Relaxed structures: HfNI

In a sheet of HfNI, one I atom in 8 was replaced by S, Se or Te. All runs used one cell of 24 atoms, in which the atoms and the in-plane lattice relaxed.

A sheet of HfNI, relaxed in PBE (GPAW):
24
Lattice="7.4323 0 0 -3.7161 6.4365 0 0 0 19.9191" pbc="T T F"
I 0 2.146 6.474
I 3.716 2.146 6.474
I -1.858 5.364 6.474
I 1.858 5.364 6.474
Hf 1.858 1.073 8.687
Hf 5.574 1.073 8.687
Hf 0 4.291 8.687
Hf 3.716 4.291 8.687
N 0 0 9.083
N 3.716 0 9.083
N -1.858 3.218 9.083
N 1.858 3.218 9.083
N 1.858 1.073 10.836
N 5.574 1.073 10.836
N 0 4.291 10.836
N 3.716 4.291 10.836
Hf 0 0 11.233
Hf 3.716 0 11.233
Hf -1.858 3.218 11.233
Hf 1.858 3.218 11.233
I 0 2.146 13.445
I 3.716 2.146 13.445
I -1.858 5.364 13.445
I 1.858 5.364 13.445

S substituting for I in a sheet of HfNI, 1 in 8, relaxed in PBE (GPAW):
24
Lattice="7.3591 0 0 -3.6796 6.3732 0 0 0 19.9191" pbc="T T F"
I 3.68 2.132 6.376
I -1.847 5.307 6.376
I 1.847 5.307 6.376
S 0 2.124 6.973
Hf 1.78 1.096 8.609
Hf 5.579 1.096 8.609
Hf 0 4.18 8.609
Hf 3.68 4.249 8.693
N 3.68 0 9.012
N 1.881 3.21 9.092
N 5.478 3.21 9.092
N 3.68 6.325 9.092
N 1.827 1.07 10.818
N 5.533 1.07 10.818
N 0 4.233 10.818
N 3.68 4.249 10.875
Hf 3.68 0 11.127
Hf 0 0 11.22
Hf -1.84 3.187 11.22
Hf 1.84 3.187 11.22
I 0 2.124 13.515
I 3.68 2.116 13.496
I -1.833 5.315 13.496
I 1.833 5.315 13.496

Se substituting for I in a sheet of HfNI, 1 in 8, spin-polarized, relaxed in PBE (GPAW):
24
Lattice="7.367 0 0 -3.6835 6.38 0 0 0 19.9191" pbc="T T F"
I 3.683 2.133 6.395
I -1.848 5.313 6.395
I 1.848 5.313 6.395
Se 0 2.127 6.76
Hf 1.802 1.086 8.632
Hf 5.565 1.086 8.632
Hf 0 4.208 8.632
Hf 3.683 4.253 8.7
N 3.683 0 9.036
N 1.872 3.207 9.092
N 5.495 3.207 9.092
N 3.683 6.346 9.092
N 1.832 1.069 10.828
N 5.535 1.069 10.828
N 0 4.242 10.828
N 3.683 4.253 10.869
Hf 0 0.001 11.23
Hf 3.683 0 11.169
Hf -1.841 3.19 11.23
Hf 1.841 3.19 11.23
I 0 2.127 13.505
I 3.683 2.12 13.486
I -1.836 5.32 13.486
I 1.836 5.32 13.486

Te substituting for I in a sheet of HfNI, 1 in 8, relaxed in PBE (GPAW):
24
Lattice="7.3874 0 0 -3.6937 6.3976 0 0 0 19.9191" pbc="T T F"
Te 0 2.133 6.437
I 3.694 2.137 6.419
I -1.851 5.329 6.419
I 1.851 5.329 6.419
Hf 1.83 1.076 8.676
Hf 5.558 1.076 8.676
Hf 0 4.245 8.676
Hf 3.694 4.265 8.714
N 3.694 0 9.069
N 1.862 3.208 9.093
N 5.525 3.208 9.093
N 3.694 6.38 9.093
N 1.841 1.069 10.842
N 5.546 1.069 10.842
N 0 4.259 10.842
N 3.694 4.265 10.86
Hf 3.694 0 11.228
Hf 0 0.001 11.252
Hf -1.846 3.198 11.252
Hf 1.846 3.198 11.252
I 0 2.133 13.478
I 3.694 2.129 13.464
I -1.844 5.333 13.464
I 1.844 5.333 13.464
